Crystal record: La6InGe2 (P-62m)

This crystal was derived from La6InSn2 (P-62m) by replacing Sn by Ge.

Method
r2SCAN: meta-GGA DFT (our DFT code), gave the structure
HSE06: hybrid DFT (our DFT code), relaxed for itself
PBEsol: plane-wave DFT (our DFT code), relaxed for itself
PET-OMat-S: machine-learned potential, relaxed for itself

Computing times, on virtual CPUs of a shared AMD EPYC server
Method | k-points | One run
r2SCAN (our DFT code) | 4×4×7 | 58 s on 1 CPU
r2SCAN (VASP) | 4×4×7 | not given
PBEsol (our DFT code) | 4×4×7 | 55 s on 1 CPU
r2SCAN+SOC (our DFT code) | 4×4×7 | 88 s on 2 CPUs
HSE06 (our DFT code) | 4×4×7 | 71 s on 6 CPUs
PET-OMat-S | n/a | under 1 s on 1 CPU
One run is the wall time to compute the 9-atom cell from scratch, at fixed geometry with those k-points, plus any analysis of its bands, orbitals and charges, which differs between methods.

HSE06 tends to make a metal's bands too wide and its moments too large, so a GGA is often nearer to measurement. The density of states is a broadened average over interpolated bands, and can be 20% or more from the value at the Fermi level itself.

Structure
data_La6InGe2
_symmetry_space_group_name_H-M 'P-62m'
_symmetry_Int_Tables_number 189
_cell_length_a 8.399
_cell_length_b 8.399
_cell_length_c 4.564
_cell_angle_alpha 90
_cell_angle_beta 90
_cell_angle_gamma 120
loop_
_atom_site_label
_atom_site_fract_x
_atom_site_fract_y
_atom_site_fract_z
In1 0 0 0
Ge1 0.3333 0.6667 0.5
La1 0 0.4301 0
La2 0 0.7194 0.5

Properties
Property | Method and value
Formation energy (eV/atom) | r2SCAN gives −0.642, HSE06 gives −0.628, PBEsol gives −0.556, PET-OMat-S gives −0.538
Volume per atom (Å³) | r2SCAN gives 30.98, HSE06 gives 31.07, PBEsol gives 29.31, PET-OMat-S gives 30.86
Bulk modulus (GPa) | PBEsol gives 52, PET-OMat-S gives 43
Density of states at E_F (states/eV per atom) | r2SCAN gives 0.92, HSE06 gives 0.70, PBEsol gives 1.07
Shear modulus (GPa) | PBEsol gives 18, PET-OMat-S gives 16
Debye temperature from elasticity (K) | PBEsol gives 174, PET-OMat-S gives 167

It has no band gap in r2SCAN, and the states at the Fermi level are mainly La d. It has none in HSE06 either.

Stability
At 0 K, PET-OMat-S finds no imaginary vibration in a supercell of 72 atoms.